Relaxed structures: AlP

In AlP, one P atom in 27 was replaced by S, As or Se. All runs used one cell of 54 atoms, in which the atoms and the lattice relaxed.

S substituting for P in AlP (F-43m), 1 in 27, relaxed in PBE (GPAW):
{"group": "F-43m", "cell": {"a": 16.515}, "sites": [["Al", "4d", 0.25, 0.25, 0.75], ["Al", "16e", 0.0833, 0.0833, 0.4167], ["Al", "16e", 0.0859, 0.0859, 0.0859], ["Al", "24g", 0.0839, 0.25, 0.25], ["Al", "48h", 0.0832, 0.0832, 0.7492], ["P", "16e", 0.1666, 0.1666, 0.3334], ["P", "16e", 0.1668, 0.1668, 0.6668], ["P", "24f", 0, 0, 0.3336], ["P", "48h", 0.0007, 0.1666, 0.8334], ["S", "4a", 0, 0, 0]]}
